Relaxed structures: NbVO5

Hydrostatic pressure was applied to NbVO5. The atoms and the lattice relaxed at each pressure.

NbVO5 (Cm), at 4 GPa, relaxed in PBEsol (VASP):
{"group": "Cm", "cell": {"a": 12.237, "b": 3.674, "c": 3.918, "beta": 90.86}, "sites": [["Nb", "2a", 0.1475, 0, 0.0685], ["O", "2a", 0.144, 0, 0.5246], ["O", "2a", 0.1909, 0.5, 0.0035], ["O", "2a", 0.3221, 0, 0.9945], ["O", "2a", 0.3497, 0.5, 0.4988], ["O", "2a", 0.4926, 0.5, 0.0018], ["V", "2a", 0.3532, 0.5, 0.9084]]}

NbVO5 (Cm), at 8 GPa, relaxed in PBEsol (VASP):
{"group": "Cm", "cell": {"a": 12.165, "b": 3.649, "c": 3.877, "beta": 90.9}, "sites": [["Nb", "2a", 0.1475, 0, 0.0687], ["O", "2a", 0.1434, 0, 0.5296], ["O", "2a", 0.1912, 0.5, 0.0033], ["O", "2a", 0.3228, 0, 0.9947], ["O", "2a", 0.3495, 0.5, 0.4934], ["O", "2a", 0.4926, 0.5, 0.0029], ["V", "2a", 0.3531, 0.5, 0.9075]]}

NbVO5 (Cm), at 12 GPa, relaxed in PBEsol (VASP):
{"group": "Cm", "cell": {"a": 12.096, "b": 3.626, "c": 3.844, "beta": 90.99}, "sites": [["Nb", "2a", 0.1477, 0, 0.0696], ["O", "2a", 0.1425, 0, 0.5337], ["O", "2a", 0.1914, 0.5, 0.0026], ["O", "2a", 0.3234, 0, 0.995], ["O", "2a", 0.3492, 0.5, 0.4886], ["O", "2a", 0.4927, 0.5, 0.004], ["V", "2a", 0.3531, 0.5, 0.9064]]}

NbVO5 (Cm), at 16 GPa, relaxed in PBEsol (VASP):
{"group": "Cm", "cell": {"a": 12.022, "b": 3.606, "c": 3.817, "beta": 91.12}, "sites": [["Nb", "2a", 0.1481, 0, 0.072], ["O", "2a", 0.1414, 0, 0.5379], ["O", "2a", 0.1915, 0.5, 0.0013], ["O", "2a", 0.3241, 0, 0.995], ["O", "2a", 0.349, 0.5, 0.4841], ["O", "2a", 0.4928, 0.5, 0.005], ["V", "2a", 0.3532, 0.5, 0.9048]]}
